Relaxed structures: Hf2ZrS2Se4

Sheets with different numbers of (001) layers were taken from layered Hf2ZrS2Se4, stacked as in the bulk. Indices refer to the conventional cell of the ordered crystal (Cm). Each sheet stands free in vacuum, and its atoms and in-plane lattice relaxed.

A sheet of Hf2ZrS2Se4 (Cm), 1 layer, relaxed in PBE+D3(BJ):
9
Lattice="9.7854 -0.0001 0 -0.7008 3.6366 0 0 0 16.2724" pbc="T T F"
Se 8.386 1.616 6.535
Se 4.882 2.827 6.505
S 2.112 0.407 6.718
Zr 0.024 0.005 8.132
Hf 6.258 1.206 8.132
Hf 2.796 2.425 8.127
S 4.193 0.808 9.537
Se 6.959 3.227 9.724
Se 0.729 2.026 9.764

A sheet of Hf2ZrS2Se4 (Cm), 2 layers, relaxed in PBE+D3(BJ):
18
Lattice="9.7665 0 0 -0.6994 3.6293 0 0 0 22.2658" pbc="T T F"
Se 8.368 1.613 6.519
Se 4.858 2.818 6.49
S 2.112 0.407 6.716
Zr 0.021 0.004 8.123
Hf 6.241 1.203 8.11
Hf 2.787 2.419 8.133
S 4.188 0.807 9.541
Se 6.939 3.219 9.7
Se 0.719 2.021 9.759
Se 8.304 1.6 12.549
Se 4.806 2.808 12.508
S 2.035 0.392 12.707
Hf 6.175 1.19 14.137
Hf 2.721 2.406 14.119
Zr 9.024 3.621 14.141
S 4.109 0.792 15.535
Se 6.877 3.207 15.732
Se 0.668 2.011 15.771
